Relaxed structures: Fe5Co3Pt8

One point defect at a time was put into Fe5Co3Pt8: Co-on-Fe antisite (site 4 of 5); Pt vacancy (site 6 of 8). The perfect cell has 32 atoms. Its lattice was held, and the atoms relaxed.

Fe5Co3Pt8 (Pm), spin-polarized, relaxed in PBEsol:
{"group": "Pm", "cell": {"a": 5.363, "b": 3.696, "c": 11.042, "beta": 104.0}, "sites": [["Co", "1a", 0.1258, 0, 0.2515], ["Co", "1a", 0.7501, 0, 0.4999], ["Co", "1a", 0.8744, 0, 0.7491], ["Fe", "1a", 0.2488, 0, 0.4979], ["Fe", "1a", 0.3751, 0, 0.75], ["Fe", "1a", 0.4996, 0, 0.9992], ["Fe", "1a", 0.6264, 0, 0.2527], ["Fe", "1a", 0.9998, 0, 0.9997], ["Pt", "1b", 0.0602, 0.5, 0.6248], ["Pt", "1b", 0.1856, 0.5, 0.8743], ["Pt", "1b", 0.3119, 0.5, 0.1259], ["Pt", "1b", 0.4377, 0.5, 0.3751], ["Pt", "1b", 0.5645, 0.5, 0.6248], ["Pt", "1b", 0.6886, 0.5, 0.8743], ["Pt", "1b", 0.814, 0.5, 0.1258], ["Pt", "1b", 0.9374, 0.5, 0.3751]]}

A neutral Co-on-Fe antisite (site 4 of 5) in Fe5Co3Pt8 (Pm), 32-atom cell, spin-polarized, relaxed in PBEsol:
32
Lattice="3.6956 5.3634 -0.0027 -3.6956 5.3634 -0.0027 0 -2.6872 10.7151" pbc="T T T"
Fe 0 10.713 -0.002
Pt -1.84 4.027 1.345
Pt 1.84 4.027 1.345
Pt -1.854 6.699 1.344
Pt 1.854 6.699 1.344
Co 0 -0.005 2.688
Fe 0 2.681 2.72
Co 0 5.365 2.694
Fe 0 8.042 2.696
Pt -1.853 4.02 4.017
Pt 1.853 4.02 4.017
Pt -1.849 6.702 4.016
Pt 1.849 6.702 4.016
Fe 0 5.36 5.325
Fe 0 -0.002 5.358
Co 0 2.687 5.358
Co 0 8.033 5.363
Pt -1.849 1.345 6.698
Pt 1.849 1.345 6.698
Pt -1.845 4.011 6.697
Pt 1.845 4.011 6.697
Co 0 -0.004 8.02
Co 0 2.662 8.022
Fe 0 5.359 8.041
Co 0 8.058 8.013
Pt -1.844 1.342 9.362
Pt 1.844 1.342 9.362
Pt -1.853 4.012 9.36
Pt 1.853 4.012 9.36
Fe 0 -0.005 10.678
Fe 0 2.69 10.71
Fe 0 5.358 10.705

A neutral Co-on-Fe antisite (site 4 of 5) in Fe5Co3Pt8 (Pm), 32-atom cell, spin-polarized, relaxed in r2SCAN:
32
Lattice="3.7129 5.4408 0.0016 -3.7129 5.4408 0.0016 0 -2.7171 10.8743" pbc="T T T"
Fe 0 8.164 0.013
Pt -1.811 4.083 1.369
Pt 1.811 4.083 1.369
Pt -1.896 6.799 1.37
Pt 1.896 6.799 1.37
Co 0 -0.03 2.717
Co 0 5.47 2.739
Fe 0 2.726 2.816
Fe 0 8.158 2.758
Pt -1.87 4.084 4.082
Pt 1.87 4.084 4.082
Pt -1.863 6.8 4.083
Pt 1.863 6.8 4.083
Fe 0 0.005 5.435
Co 0 2.738 5.429
Fe 0 5.438 5.383
Co 0 8.147 5.429
Pt -1.86 1.368 6.799
Pt 1.86 1.368 6.799
Pt -1.854 4.077 6.8
Pt 1.854 4.077 6.8
Co 0 0.003 8.137
Co 0 2.727 8.155
Fe 0 5.443 8.177
Co 0 8.16 8.156
Pt -1.834 1.368 9.503
Pt 1.834 1.368 9.503
Pt -1.879 4.079 9.504
Pt 1.879 4.079 9.504
Fe 0 0.001 10.819
Fe 0 2.795 10.863
Fe 0 8.094 10.871

A neutral Pt vacancy (site 6 of 8) in Fe5Co3Pt8 (Pm), 32-atom cell, spin-polarized, relaxed in PBEsol:
31
Lattice="3.6956 5.3634 -0.0027 -3.6956 5.3634 -0.0027 0 -2.6872 10.7151" pbc="T T T"
Fe 0 0.003 -0.001
Fe 0 5.367 -0.004
Pt 1.848 4.029 1.342
Pt -1.848 6.701 1.336
Pt 1.848 6.699 1.35
Pt -1.848 4.029 1.355
Co -0.002 -0.002 2.701
Fe 0 2.683 2.706
Co 0.002 5.361 2.698
Fe 0 8.046 2.703
Pt 1.848 4.019 4.024
Pt -1.848 6.699 4.028
Pt 1.848 6.71 4.044
Pt -1.848 4.016 4.073
Fe 0.038 -0.042 5.371
Co -0.046 2.72 5.427
Fe -0.038 5.321 5.368
Co 0.046 8.083 5.424
Pt 1.848 1.302 6.687
Pt -1.848 1.381 6.7
Pt 1.848 4.005 6.692
Co 0.043 8.081 7.949
Fe 0.043 -0.047 8.001
Co -0.043 2.718 7.951
Fe -0.043 5.316 7.998
Pt 1.848 1.343 9.342
Pt -1.848 4.007 9.309
Pt -1.848 1.353 9.352
Pt 1.848 4.01 9.358
Fe 0 -0.006 10.692
Fe 0 5.357 10.689

A neutral Pt vacancy (site 6 of 8) in Fe5Co3Pt8 (Pm), 32-atom cell, spin-polarized, relaxed in r2SCAN:
31
Lattice="3.7129 5.4408 0.0016 -3.7129 5.4408 0.0016 0 -2.7171 10.8743" pbc="T T T"
Pt -1.856 4.075 1.373
Pt 1.856 4.075 1.37
Pt -1.856 6.788 1.365
Pt 1.856 6.787 1.372
Co 0.002 -0.014 2.747
Co -0.002 5.427 2.749
Fe -0.001 2.717 2.76
Fe 0.001 8.157 2.762
Pt -1.856 4.076 4.126
Pt 1.856 4.071 4.098
Pt -1.856 6.792 4.082
Pt 1.856 6.801 4.097
Fe 0.033 -0.005 5.422
Fe -0.033 5.435 5.424
Co -0.06 2.778 5.491
Co 0.06 8.219 5.492
Pt -1.856 1.438 6.804
Pt 1.856 1.358 6.786
Pt 1.856 4.104 6.794
Fe 0.041 -0.018 8.139
Co -0.04 2.757 8.112
Fe -0.041 5.423 8.141
Co 0.04 8.198 8.113
Pt -1.856 1.362 9.507
Pt 1.856 1.352 9.496
Pt -1.856 4.064 9.454
Pt 1.856 4.059 9.493
Fe 0 -0.012 10.846
Fe 0 5.429 10.848
Fe 0.002 2.717 10.866
Fe -0.002 8.157 10.867
